Relaxed structures from a DFT study of Ti on La's site in La2O3 (P-3m1)

They can include metastable forms and reference structures, such as a clean host or a free molecule. Learned potentials proposed many of the starting structures, and made any amorphous part.

A periodic cell (La23O36Ti, atomic moments summing to 0.8 μB), relaxed in r2SCAN:
60
Lattice="7.8705 0 -6.1266 -3.9353 6.8161 -6.1266 3.9353 6.8161 6.1266" pbc="T T T"
O 4.025 9.146 -8.474
O 5.91 5.732 -8.362
O 1.95 5.76 -8.294
La 2.032 8.028 -7.735
La 3.943 4.566 -7.645
La 5.904 7.963 -7.631
O 5.72 3.632 -6.259
O 3.996 6.909 -6.172
O 2.082 10.193 -6.177
O 5.891 10.171 -6.213
O 1.957 3.454 -6.113
O 7.852 6.789 -6.077
O -0.054 6.802 -6.05
La 3.973 2.314 -4.585
La -1.997 5.673 -4.646
La 1.929 5.653 -4.588
La 5.915 5.671 -4.621
La 0.03 9.031 -4.639
La 3.962 9.081 -4.612
La 7.886 9.088 -4.597
La 5.954 12.595 -4.612
Ti 8.417 2.598 -4.321
O 5.907 1.208 -4.001
O 7.875 4.44 -3.986
O -2.082 8.014 -4.023
O 3.996 11.374 -3.99
O 7.852 11.351 -3.955
O -0.019 4.532 -3.935
O 3.934 4.591 -3.902
O 1.993 7.914 -3.946
O 5.92 7.947 -3.939
O 0.005 2.262 -2.156
O 5.939 5.675 -2.162
O 9.828 5.699 -2.23
O 0.018 9.022 -2.237
O 3.944 9.095 -2.16
O 7.891 9.076 -2.165
O 2.001 12.479 -2.226
O 3.894 2.313 -2.057
O 1.95 5.617 -2.068
La 0 11.344 -1.561
La 1.915 1.077 -1.469
La -0.097 4.519 -1.462
La 7.919 4.547 -1.477
La 3.998 4.602 -1.502
La 1.983 7.938 -1.507
La 5.934 7.967 -1.505
La 3.961 11.371 -1.536
La 9.868 7.965 -1.445
O 0.037 13.362 -0.172
O 3.953 6.822 -0.023
O 7.896 6.823 -0.018
O 1.954 10.21 -0.006
O 1.681 3.258 0.34
La 1.974 5.708 1.508
La 5.956 5.698 1.503
La 3.95 9.096 1.522
O 3.961 4.52 2.054
O 1.985 7.96 2.18
O 5.932 7.963 2.175

A periodic cell (La23O36Ti, net moment 1 μB), relaxed in HSE06:
60
Lattice="7.8705 0 -6.1266 -3.9353 6.8161 -6.1266 3.9353 6.8161 6.1266" pbc="T T T"
O 5.923 5.743 -8.364
O 1.922 5.758 -8.312
O 3.933 9.083 -8.15
La 3.94 4.545 -7.64
La 5.9 7.921 -7.593
La 1.937 7.964 -7.552
O 5.693 3.593 -6.255
O 1.998 3.422 -6.148
O 7.834 6.69 -6.077
O 3.958 6.772 -6.119
O -0.063 6.907 -6.092
O 5.91 10.282 -6.111
La 3.981 2.294 -4.643
La 5.917 5.613 -4.622
La -2.015 5.734 -4.628
La 1.963 5.673 -4.588
La -0.083 9.102 -4.599
La 3.936 9.091 -4.605
La 7.883 9.081 -4.596
La 5.953 12.526 -4.616
O 6.202 1.304 -4.008
Ti 7.821 2.282 -4.009
O 7.903 4.208 -4.01
O -0.028 4.548 -3.988
O 5.895 7.938 -3.988
O 1.958 7.967 -3.983
O -2.232 8.1 -3.991
O 3.946 11.362 -3.979
O 3.929 4.54 -3.932
O 7.878 11.348 -3.939
O 3.994 2.209 -2.255
O -0.002 2.274 -2.163
O 1.938 5.7 -2.192
O 6.002 5.684 -2.195
O 9.765 5.664 -2.246
O -0.039 9.016 -2.167
O 7.873 9.047 -2.198
O 3.94 9.091 -2.183
O 1.998 12.523 -2.192
La 1.976 1.178 -1.506
La -0.027 4.536 -1.51
La 3.946 4.53 -1.51
La 1.971 7.949 -1.542
La 9.863 7.925 -1.511
La 5.909 7.951 -1.548
La -0.005 11.369 -1.508
La 3.928 11.371 -1.54
La 7.893 4.554 -1.446
O 2.243 3.481 -0.151
O -0.069 13.357 -0.138
O 5.866 3.409 -0.012
O 3.957 6.79 -0.033
O 7.994 6.843 0.048
O 1.951 10.227 -0.034
La 1.958 5.623 1.49
La 5.899 5.697 1.537
La 3.935 9.092 1.503
O 1.986 7.923 2.133
O 5.917 7.982 2.14
O 3.94 4.551 2.192

A periodic cell (La23O36Ti, charge -2, net moment 1 μB), relaxed in HSE06:
60
Lattice="7.8705 0 -6.1266 -3.9353 6.8161 -6.1266 3.9353 6.8161 6.1266" pbc="T T T"
O 3.897 9.047 -8.471
O 5.923 5.749 -8.352
O 1.974 5.696 -8.299
La 3.958 4.56 -7.669
La 1.969 7.975 -7.725
La 5.906 8.038 -7.71
O 5.633 3.629 -6.255
O 2.083 10.189 -6.173
O 5.863 10.156 -6.208
O 1.936 3.447 -6.1
O -0.001 6.732 -6.078
O 7.881 6.806 -6.077
O 3.961 6.886 -6.141
La 3.934 2.319 -4.573
La -1.978 5.651 -4.643
La 1.92 5.686 -4.585
La 5.881 5.672 -4.641
La 7.908 9.043 -4.612
La 0.013 9.147 -4.575
La 3.947 9.076 -4.632
La 5.959 12.556 -4.62
Ti 8.61 2.693 -4.238
O 7.842 4.476 -4.069
O -2.018 7.968 -4.112
O 5.703 1.071 -3.96
O 5.919 7.941 -3.959
O 7.881 11.32 -3.968
O 3.996 11.359 -3.982
O -0.001 4.535 -3.887
O 3.908 4.59 -3.895
O 1.996 7.931 -3.938
O 5.94 5.652 -2.201
O 9.8 5.806 -2.168
O 0.116 9.018 -2.161
O 3.963 9.091 -2.182
O 7.879 9.065 -2.192
O 2.025 12.517 -2.17
O -0.008 2.284 -2.105
O 3.886 2.309 -2.066
O 1.948 5.657 -2.1
La 7.935 4.481 -1.574
La -0.051 11.359 -1.598
La 3.962 4.576 -1.486
La 2.026 7.933 -1.491
La 5.93 7.928 -1.531
La 3.962 11.364 -1.531
La 1.911 1.133 -1.401
La -0.043 4.539 -1.417
La 9.849 7.997 -1.42
O -0.007 13.301 -0.141
O 4.019 6.837 -0.047
O 7.822 6.87 -0.022
O 2.029 10.196 0.039
O 1.965 3.427 0.108
La 6.018 5.755 1.524
La 2.014 5.635 1.561
La 3.946 9.111 1.557
O 4.092 4.623 2.095
O 2.004 7.969 2.194
O 5.9 7.996 2.237

A periodic cell (La23O36Ti, charge -4, net moment 1 μB), relaxed in HSE06:
60
Lattice="7.8705 0 -6.1266 -3.9353 6.8161 -6.1266 3.9353 6.8161 6.1266" pbc="T T T"
O 1.841 5.765 -8.32
O 6.047 5.823 -8.327
La 5.813 8 -7.702
La 3.97 4.655 -7.635
La 2.094 8.05 -7.622
O 4.003 9.217 -6.98
O 5.748 3.759 -6.303
O 4 6.538 -6.056
O -0.273 6.817 -5.989
O 6.375 10.353 -5.995
O 6.062 1.194 -4.947
La 5.887 5.532 -4.656
La 1.911 5.676 -4.672
La -0.08 9.173 -4.697
La 4.012 2.275 -4.611
La -2.036 5.861 -4.565
La 4 9.054 -4.647
La 7.931 9.079 -4.583
La 6.089 12.484 -4.608
Ti 7.687 2.213 -4.222
O 1.967 7.996 -4.121
O 4 11.323 -4.065
O 8.003 4.182 -4.033
O -0.054 4.501 -3.969
O 3.809 4.499 -3.999
O 5.944 7.946 -4.011
O -2.271 8.334 -4.04
O 7.984 11.293 -3.85
O 3.948 2.072 -2.25
O 1.926 5.732 -2.292
O 5.899 5.754 -2.285
O -0.024 8.983 -2.28
O 2.046 12.472 -2.277
O 3.926 9.066 -2.179
O -0.011 2.25 -2.113
O 9.76 5.688 -2.124
O 7.903 9.053 -2.096
La 3.945 4.48 -1.602
La 7.758 4.569 -1.562
La 1.955 7.937 -1.576
La 3.937 11.335 -1.58
La 1.958 1.084 -1.516
La 0.026 4.531 -1.49
La 5.928 7.951 -1.527
La 0.028 11.318 -1.503
La 9.859 7.952 -1.363
O 2.244 3.569 -0.239
O 7.628 6.756 -0.089
O 1.942 10.077 -0.095
O 5.811 10.296 -0.07
O 0.216 13.248 -0.136
O 5.564 3.642 0.018
O 3.914 6.821 -0.019
O 0.136 6.681 0.071
La 1.946 5.644 1.529
La 5.892 5.673 1.459
La 3.906 9.073 1.515
O 5.868 7.981 2.139
O 3.893 4.57 2.22
O 2.018 7.915 2.206

A periodic cell (La23O36Ti, charge -1, net moment 2 μB), relaxed in HSE06:
60
Lattice="7.8705 0 -6.1266 -3.9353 6.8161 -6.1266 3.9353 6.8161 6.1266" pbc="T T T"
O 1.919 5.706 -8.323
O 5.95 5.725 -8.344
O 3.93 9.093 -7.818
La 3.957 4.535 -7.64
La 1.922 7.933 -7.621
La 5.934 7.922 -7.624
O 5.679 3.541 -6.267
O 3.947 6.633 -6.096
O 7.87 6.691 -6.089
O -0.088 6.865 -6.101
O 6.058 10.326 -6.087
La 3.939 9.091 -4.714
La 3.991 2.251 -4.608
La 5.898 5.613 -4.627
La -1.975 5.738 -4.612
La 1.976 5.662 -4.617
La -0.05 9.13 -4.627
La 7.883 9.101 -4.615
La 5.972 12.523 -4.627
O 1.978 7.97 -4.051
O -0.013 4.535 -3.973
O 5.887 7.951 -4.048
O -2.151 8.063 -3.952
O 3.949 11.348 -4.048
O 6.092 1.243 -3.938
Ti 7.874 2.266 -3.925
O 7.866 4.322 -3.933
O 3.923 4.506 -3.938
O 7.916 11.364 -3.939
O 3.938 9.089 -2.272
O 3.946 2.211 -2.208
O 0.002 2.271 -2.156
O 1.934 5.718 -2.225
O 5.953 5.712 -2.193
O 9.779 5.701 -2.213
O 0.003 9.028 -2.192
O 7.861 9.041 -2.224
O 2.016 12.508 -2.218
La 1.999 7.957 -1.575
La 5.89 7.974 -1.571
La 3.929 11.335 -1.572
La 1.951 1.14 -1.496
La 0.004 4.528 -1.494
La 3.919 4.532 -1.512
La 7.88 4.593 -1.491
La 9.853 7.961 -1.493
La -0.005 11.381 -1.512
O 2.189 3.547 -0.137
O 3.949 6.853 -0.055
O 1.999 10.199 -0.058
O 5.868 10.207 -0.056
O 0 13.371 -0.134
O 5.731 3.5 0.048
O 7.971 6.876 0.033
La 1.919 5.634 1.515
La 5.884 5.678 1.514
La 3.937 9.085 1.499
O 3.909 4.574 2.195
O 1.982 7.939 2.153
O 5.906 7.966 2.159

A periodic cell (La23O36Ti, charge -3, net moment 2 μB), relaxed in HSE06:
60
Lattice="7.8705 0 -6.1266 -3.9353 6.8161 -6.1266 3.9353 6.8161 6.1266" pbc="T T T"
O 1.875 5.78 -8.354
O 6.001 5.817 -8.384
La 5.776 8.01 -7.726
La 3.961 4.615 -7.649
La 2.056 8.025 -7.596
O 3.943 9.159 -6.9
O 5.731 3.745 -6.339
O 1.963 3.46 -6.167
O -0.167 6.836 -6.052
O 3.965 6.496 -6.041
O 6.283 10.398 -6.022
O 6.137 1.273 -4.733
La 5.888 5.574 -4.669
La -0.069 9.168 -4.688
La 3.976 2.275 -4.64
La 1.95 5.661 -4.644
La -2.014 5.783 -4.628
La 3.983 9.065 -4.611
La 7.91 9.093 -4.601
La 6.029 12.49 -4.645
Ti 7.793 2.249 -4.228
O 7.937 4.191 -4.1
O 1.968 7.984 -4.066
O -2.277 8.203 -4.132
O -0.042 4.508 -3.993
O 3.869 4.488 -3.955
O 5.932 7.941 -3.999
O 3.984 11.329 -4.031
O 7.942 11.331 -3.886
O 3.987 2.113 -2.279
O 1.923 5.728 -2.256
O 5.952 5.711 -2.268
O -0.054 8.986 -2.264
O 2.046 12.489 -2.258
O 9.741 5.7 -2.178
O -0.011 2.256 -2.137
O 7.902 9.038 -2.132
O 3.934 9.072 -2.12
La 3.94 4.504 -1.561
La 7.817 4.511 -1.556
La 1.937 7.943 -1.575
La 3.946 11.364 -1.571
La 1.973 1.118 -1.512
La -0.014 4.542 -1.499
La 5.938 7.928 -1.537
La 0.006 11.336 -1.515
La 9.872 7.952 -1.378
O 2.261 3.525 -0.223
O 0.136 13.272 -0.176
O 1.928 10.157 -0.059
O 3.928 6.786 -0.023
O 7.738 6.774 -0.031
O 5.543 3.6 0.054
O 0.087 6.685 0.071
La 1.951 5.658 1.511
La 5.893 5.674 1.474
La 3.914 9.079 1.502
O 5.879 7.986 2.131
O 3.891 4.579 2.22
O 2.008 7.933 2.168

A periodic cell (La23O36Ti, charge +1), relaxed in DD-RSH-CAM:
60
Lattice="7.8705 0 -6.1266 -3.9353 6.8161 -6.1266 3.9353 6.8161 6.1266" pbc="T T T"
O 5.919 5.783 -8.425
O 1.903 5.797 -8.312
O 3.938 9.088 -8.174
La 3.936 4.56 -7.641
La 5.931 7.879 -7.499
La 1.894 7.965 -7.499
O 5.665 3.68 -6.268
O 7.753 13.289 -6.268
O 2.025 3.432 -6.14
O 7.778 6.67 -6.089
O 3.986 6.812 -6.123
O -0.078 6.969 -6.091
O 1.942 10.181 -6.124
O 5.882 10.267 -6.124
La 3.977 2.334 -4.666
La -2.039 5.682 -4.669
La 5.911 5.609 -4.607
La 1.949 5.663 -4.564
La -0.064 9.117 -4.607
La 3.937 9.088 -4.567
La 7.897 9.079 -4.565
La 5.962 12.536 -4.607
O 6.301 1.387 -4.041
O 7.892 4.073 -4.041
O -0.047 4.543 -4.011
O 5.902 7.94 -3.973
O 1.96 7.96 -3.973
O -2.383 8.168 -4.042
O 3.947 11.363 -3.973
Ti 7.872 2.271 -3.852
O 3.922 4.559 -3.928
O 7.866 11.34 -3.928
O 4.019 2.207 -2.297
O 9.743 5.64 -2.298
O 0.001 2.273 -2.174
O 1.917 5.691 -2.187
O 6.037 5.677 -2.185
O -0.068 8.973 -2.187
O 7.888 9.039 -2.187
O 3.936 9.088 -2.153
O 2.004 12.536 -2.188
La 1.961 7.937 -1.556
La 5.921 7.953 -1.557
La 3.925 11.373 -1.557
La 2.002 1.2 -1.541
La -0.069 4.541 -1.54
La 3.95 4.535 -1.514
La 9.878 7.892 -1.543
La -0.011 11.351 -1.514
La 7.921 4.603 -1.372
O 2.324 3.478 -0.141
O 3.931 6.755 -0.015
O 8.046 6.81 0.037
O 1.918 10.258 -0.014
La 2.003 5.614 1.459
La 3.935 9.086 1.5
La 5.898 5.707 1.561
O 1.992 7.908 2.116
O 5.93 7.994 2.116
O 3.958 4.548 2.198

A periodic cell (La23O36Ti, net moment 1 μB), relaxed in DD-RSH-CAM:
60
Lattice="7.8705 0 -6.1266 -3.9353 6.8161 -6.1266 3.9353 6.8161 6.1266" pbc="T T T"
O 5.921 5.747 -8.366
O 1.92 5.759 -8.313
O 3.928 9.086 -8.156
La 3.939 4.546 -7.643
La 5.897 7.924 -7.595
La 1.939 7.964 -7.557
O 5.681 3.605 -6.258
O 1.999 3.423 -6.148
O 7.829 6.683 -6.076
O 3.96 6.773 -6.119
O -0.066 6.914 -6.093
O 5.909 10.285 -6.111
La 3.985 2.294 -4.64
La 5.918 5.611 -4.616
La -2.017 5.736 -4.623
La 1.964 5.673 -4.582
La -0.083 9.102 -4.594
La 3.935 9.092 -4.6
La 7.882 9.08 -4.589
La 5.955 12.526 -4.611
O 6.209 1.305 -4.003
Ti 7.823 2.28 -4.003
O 7.903 4.201 -4
O -0.028 4.548 -3.987
O 5.894 7.939 -3.985
O 1.958 7.967 -3.981
O -2.238 8.103 -3.981
O 3.945 11.362 -3.977
O 3.928 4.54 -3.93
O 7.879 11.347 -3.935
O 3.998 2.21 -2.259
O -0.001 2.274 -2.163
O 1.939 5.702 -2.195
O 6.005 5.686 -2.195
O 9.764 5.662 -2.248
O -0.041 9.013 -2.169
O 7.871 9.046 -2.2
O 3.939 9.091 -2.186
O 1.999 12.521 -2.195
La 5.907 7.951 -1.554
La 1.982 1.178 -1.518
La -0.029 4.541 -1.52
La 3.947 4.53 -1.515
La 9.862 7.921 -1.52
La 1.969 7.95 -1.549
La -0.005 11.37 -1.511
La 3.929 11.37 -1.548
La 7.894 4.553 -1.449
O 2.258 3.484 -0.154
O -0.071 13.343 -0.14
O 5.865 3.408 -0.012
O 3.957 6.788 -0.034
O 8.001 6.842 0.048
O 1.95 10.227 -0.034
La 1.956 5.62 1.496
La 5.899 5.695 1.542
La 3.935 9.091 1.509
O 1.986 7.924 2.135
O 5.918 7.981 2.141
O 3.941 4.551 2.195

A periodic cell (La23O36Ti, charge -1), relaxed in DD-RSH-CAM:
60
Lattice="7.8705 0 -6.1266 -3.9353 6.8161 -6.1266 3.9353 6.8161 6.1266" pbc="T T T"
O 3.971 9.109 -8.544
O 5.915 5.744 -8.36
O 1.956 5.715 -8.282
La 3.949 4.563 -7.666
La 1.984 8 -7.747
La 5.899 8.007 -7.688
O 5.646 3.649 -6.282
O 3.98 6.922 -6.177
O 2.099 10.188 -6.196
O 5.861 10.152 -6.238
O 1.927 3.441 -6.099
O -0.034 6.77 -6.066
O 7.868 6.797 -6.083
La 3.912 2.32 -4.568
La -1.996 5.669 -4.64
La 1.915 5.667 -4.579
La 5.905 5.671 -4.638
La 0.034 9.091 -4.589
La 3.949 9.067 -4.627
La 7.9 9.061 -4.597
La 5.944 12.557 -4.601
Ti 8.627 2.712 -4.252
O -2.025 7.991 -4.056
O 7.866 4.483 -4.025
O 5.918 7.944 -3.958
O 7.866 11.33 -3.959
O 3.998 11.353 -3.985
O 5.653 1.065 -3.928
O -0.015 4.536 -3.907
O 3.921 4.599 -3.906
O 1.996 7.909 -3.939
O 5.937 5.665 -2.201
O 9.824 5.761 -2.201
O 0.075 9.015 -2.2
O 3.951 9.081 -2.184
O 7.88 9.064 -2.187
O 2.023 12.494 -2.202
O -0.005 2.279 -2.122
O 1.952 5.62 -2.08
O 3.861 2.333 -2.036
La -0.016 11.357 -1.58
La -0.088 4.541 -1.452
La 7.927 4.518 -1.549
La 4.002 4.603 -1.519
La 2.005 7.925 -1.507
La 5.932 7.945 -1.536
La 3.961 11.353 -1.539
La 1.907 1.081 -1.443
La 9.848 7.984 -1.443
O 0.025 13.29 -0.168
O 3.985 6.829 -0.044
O 7.841 6.834 -0.043
O 1.994 10.189 0.018
O 1.796 3.324 0.325
La 5.998 5.724 1.522
La 2.005 5.682 1.553
La 3.939 9.109 1.55
O 4.044 4.579 2.077
O 1.995 7.971 2.196
O 5.898 7.975 2.217

A periodic cell (La23O36Ti, charge -2, net moment 1 μB), relaxed in DD-RSH-CAM:
60
Lattice="7.8705 0 -6.1266 -3.9353 6.8161 -6.1266 3.9353 6.8161 6.1266" pbc="T T T"
O 3.897 9.044 -8.467
O 5.92 5.757 -8.356
O 1.975 5.693 -8.299
La 3.962 4.564 -7.67
La 1.974 7.974 -7.731
La 5.907 8.05 -7.714
O 5.632 3.634 -6.261
O 2.083 10.187 -6.171
O 5.86 10.151 -6.203
O 1.929 3.446 -6.097
O -0.003 6.728 -6.077
O 7.887 6.804 -6.074
O 3.965 6.885 -6.135
La 3.928 2.319 -4.569
La -1.979 5.657 -4.641
La 1.922 5.684 -4.581
La 5.886 5.666 -4.638
La 7.909 9.044 -4.605
La 3.947 9.076 -4.632
La 0.015 9.152 -4.566
La 5.961 12.55 -4.615
Ti 8.625 2.7 -4.225
O 7.844 4.471 -4.067
O -2.015 7.974 -4.114
O 5.683 1.059 -3.951
O 5.92 7.938 -3.961
O 7.884 11.32 -3.963
O 3.996 11.361 -3.983
O -0.001 4.535 -3.884
O 3.91 4.589 -3.892
O 1.997 7.93 -3.939
O 5.943 5.649 -2.205
O 9.794 5.806 -2.17
O 0.122 9.018 -2.159
O 3.965 9.09 -2.19
O 7.875 9.07 -2.196
O 2.022 12.51 -2.175
O -0.009 2.288 -2.097
O 3.886 2.31 -2.066
O 1.957 5.658 -2.103
La 7.938 4.471 -1.578
La -0.06 11.36 -1.596
La 3.969 4.575 -1.492
La 2.028 7.936 -1.499
La 5.933 7.925 -1.539
La 3.963 11.364 -1.536
La 1.918 1.123 -1.415
La -0.043 4.558 -1.43
La 9.836 7.991 -1.438
O 4.02 6.839 -0.054
O -0.009 13.294 -0.144
O 7.812 6.874 -0.022
O 2.041 10.192 0.046
O 1.958 3.425 0.116
La 6.015 5.755 1.53
La 2.008 5.637 1.566
La 3.944 9.114 1.562
O 4.088 4.628 2.094
O 2.006 7.972 2.195
O 5.898 7.997 2.24

A periodic cell (La23O36Ti, charge -3), relaxed in DD-RSH-CAM:
60
Lattice="7.8705 0 -6.1266 -3.9353 6.8161 -6.1266 3.9353 6.8161 6.1266" pbc="T T T"
O 1.857 5.807 -8.372
O 6.012 5.808 -8.374
La 5.838 7.953 -7.661
La 3.955 4.633 -7.624
La 2.1 8.094 -7.605
O 4.041 9.223 -6.995
O 5.729 3.791 -6.298
O 1.925 3.497 -6.213
O 4.006 6.545 -6.053
O 7.912 6.617 -6.041
O -0.263 6.879 -5.976
O 6.372 10.396 -5.973
O 6.189 1.258 -4.93
La 5.881 5.563 -4.652
La -0.1 9.159 -4.688
La 4.003 2.289 -4.616
La 1.926 5.678 -4.647
La -2.006 5.794 -4.608
La 3.989 9.058 -4.649
La 7.919 9.104 -4.572
La 6.074 12.458 -4.642
Ti 7.66 2.203 -4.189
O 1.97 7.997 -4.093
O 4.003 11.326 -4.08
O 7.983 4.105 -3.995
O -0.035 4.496 -3.978
O 3.817 4.491 -3.982
O 5.933 7.967 -3.998
O -2.381 8.282 -3.994
O 7.955 11.329 -3.839
O 3.96 2.071 -2.29
O 1.912 5.734 -2.268
O 5.917 5.754 -2.272
O -0.042 8.965 -2.268
O 2.062 12.479 -2.288
O 3.928 9.088 -2.171
O -0.028 2.237 -2.134
O 9.753 5.685 -2.146
O 7.913 9.047 -2.114
La 3.938 4.486 -1.588
La 1.967 7.941 -1.588
La 3.964 11.359 -1.611
La 1.965 1.104 -1.53
La -0.009 4.522 -1.499
La 7.764 4.585 -1.523
La 5.927 7.957 -1.535
La 0.035 11.319 -1.517
La 9.853 7.937 -1.394
O 2.274 3.527 -0.234
O 7.691 6.771 -0.069
O 1.945 10.117 -0.065
O 0.229 13.211 -0.143
O 5.567 3.606 0.021
O 3.916 6.822 -0.039
La 1.93 5.622 1.538
La 5.887 5.677 1.466
La 3.9 9.067 1.509
O 5.876 7.989 2.115
O 3.885 4.571 2.207
O 2.001 7.899 2.178

A periodic cell (La23O36Ti, charge -4, net moment 1 μB), relaxed in DD-RSH-CAM:
60
Lattice="7.8705 0 -6.1266 -3.9353 6.8161 -6.1266 3.9353 6.8161 6.1266" pbc="T T T"
O 1.833 5.771 -8.318
O 6.045 5.825 -8.333
La 5.822 7.99 -7.688
La 3.97 4.659 -7.63
La 2.088 8.05 -7.569
O 4.022 9.229 -6.984
O 5.754 3.787 -6.311
O 4.011 6.541 -6.048
O -0.292 6.83 -5.982
O 6.398 10.36 -5.985
O 6.071 1.191 -5.045
La 5.887 5.532 -4.651
La 1.915 5.67 -4.662
La -0.085 9.177 -4.689
La 4.03 2.27 -4.593
La -2.031 5.865 -4.562
La 4.006 9.061 -4.644
La 7.933 9.09 -4.575
La 6.103 12.491 -4.605
Ti 7.678 2.206 -4.227
O 1.973 7.999 -4.13
O 4.01 11.326 -4.07
O 8.001 4.182 -4.018
O -0.051 4.5 -3.962
O 3.806 4.484 -4
O 5.947 7.957 -4.011
O -2.282 8.343 -4.026
O 7.983 11.302 -3.839
O 1.929 5.734 -2.295
O 5.882 5.76 -2.289
O -0.024 8.98 -2.281
O 2.047 12.461 -2.286
O 3.94 2.056 -2.24
O 3.925 9.073 -2.187
O -0.013 2.245 -2.103
O 9.756 5.68 -2.123
O 7.898 9.056 -2.099
La 3.942 4.471 -1.602
La 7.741 4.58 -1.559
La 1.961 7.942 -1.581
La 3.942 11.334 -1.59
La 1.958 1.067 -1.529
La 0.02 4.537 -1.499
La 5.923 7.95 -1.529
La 0.029 11.315 -1.505
La 9.847 7.946 -1.385
O 2.245 3.577 -0.224
O 7.593 6.742 -0.103
O 1.941 10.062 -0.097
O 5.8 10.304 -0.069
O 0.249 13.219 -0.134
O 5.563 3.648 0.018
O 3.921 6.833 -0.018
O 0.13 6.664 0.067
La 1.94 5.637 1.532
La 5.89 5.672 1.457
La 3.91 9.07 1.522
O 5.871 7.978 2.143
O 3.889 4.571 2.222
O 2.018 7.911 2.191

A periodic cell (La23O36Ti, charge -5), relaxed in DD-RSH-CAM:
60
Lattice="7.8705 0 -6.1266 -3.9353 6.8161 -6.1266 3.9353 6.8161 6.1266" pbc="T T T"
O 1.854 5.727 -8.364
O 6.059 5.796 -8.288
La 3.947 4.635 -7.65
La 2.109 7.995 -7.66
La 5.781 8.062 -7.696
O 3.928 9.097 -6.824
O 5.547 3.63 -6.283
O 1.874 3.477 -6.146
O 3.892 6.414 -6.02
O -0.173 6.644 -6.042
O 6.3 10.367 -6.018
O 6.236 1.296 -4.562
La 5.829 5.507 -4.628
La 1.913 5.665 -4.624
La 7.912 9.046 -4.612
La 3.952 9.079 -4.57
La -0.098 9.237 -4.643
La 6.096 12.514 -4.62
La 4.049 2.27 -4.539
La -2.028 5.79 -4.544
O -2.273 8.177 -4.463
O 7.862 4.186 -4.448
Ti 7.861 2.275 -4.177
O 1.948 7.987 -4.072
O 3.985 11.356 -4.058
O 5.899 7.912 -4.043
O -0.043 4.478 -3.891
O 3.818 4.499 -3.902
O 7.965 11.28 -3.888
O 0 8.96 -2.266
O 3.944 2.09 -2.152
O 1.936 5.733 -2.231
O 5.993 5.755 -2.247
O 7.85 9.044 -2.198
O 2.029 12.487 -2.222
O 9.678 5.75 -2.146
O 3.938 9.081 -2.128
O 0.001 2.27 -2
La 7.82 4.395 -1.572
La 3.998 4.502 -1.533
La 1.949 7.942 -1.538
La 5.928 7.949 -1.524
La -0.065 11.313 -1.524
La 3.932 11.367 -1.537
La 1.96 1.07 -1.421
La 0.05 4.564 -1.42
La 9.797 7.983 -1.396
O 2.316 3.659 -0.156
O 0.059 13.189 -0.145
O 4.019 6.85 -0.006
O 1.943 10.09 -0.036
O 5.564 3.664 0.096
O 0.26 6.77 0.082
O 7.771 7.044 0.071
La 5.922 5.725 1.506
La 1.927 5.602 1.577
La 3.933 9.083 1.57
O 3.955 4.648 2.232
O 5.87 8.013 2.242
O 2.043 7.949 2.255

A periodic cell (La23O36Ti, charge -1, net moment 2 μB), relaxed in DD-RSH-CAM:
60
Lattice="7.8705 0 -6.1266 -3.9353 6.8161 -6.1266 3.9353 6.8161 6.1266" pbc="T T T"
O 1.922 5.708 -8.32
O 5.94 5.722 -8.335
O 3.936 9.087 -7.94
La 3.954 4.546 -7.636
La 1.942 7.937 -7.639
La 5.927 7.933 -7.641
O 5.683 3.535 -6.248
O 3.939 6.653 -6.091
O 7.866 6.7 -6.096
O -0.087 6.869 -6.1
O 6.042 10.305 -6.089
La 3.937 9.088 -4.677
La 3.998 2.248 -4.606
La 5.899 5.611 -4.624
La -1.977 5.742 -4.606
La 1.977 5.667 -4.606
La -0.052 9.13 -4.622
La 7.876 9.101 -4.606
La 5.965 12.522 -4.624
Ti 7.873 2.27 -4.061
O -0.013 4.539 -3.966
O 5.886 7.943 -4.033
O 1.971 7.972 -4.033
O 3.951 11.348 -4.033
O 6.068 1.222 -3.941
O 7.867 4.356 -3.939
O 3.918 4.509 -3.928
O -2.122 8.048 -3.943
O 7.91 11.359 -3.927
O 3.935 9.088 -2.258
O 3.957 2.22 -2.205
O 1.949 5.714 -2.215
O 5.953 5.709 -2.192
O 9.782 5.689 -2.205
O 0.001 9.033 -2.192
O 7.855 9.056 -2.215
O 2.005 12.498 -2.213
O 0.002 2.272 -2.146
La 1.992 7.958 -1.566
La 5.888 7.971 -1.565
La 3.93 11.338 -1.565
La 1.963 1.135 -1.507
La 0.007 4.539 -1.504
La 3.93 4.53 -1.51
La 7.874 4.572 -1.513
La 9.842 7.958 -1.507
La -0.011 11.375 -1.508
O 2.188 3.547 -0.117
O 3.954 6.859 -0.054
O 1.997 10.19 -0.052
O 5.862 10.214 -0.053
O 0.003 13.375 -0.118
O 5.762 3.492 0.04
O 7.967 6.871 0.025
La 1.918 5.638 1.522
La 5.888 5.677 1.521
La 3.938 9.088 1.515
O 3.917 4.575 2.202
O 1.979 7.941 2.159
O 5.91 7.966 2.162
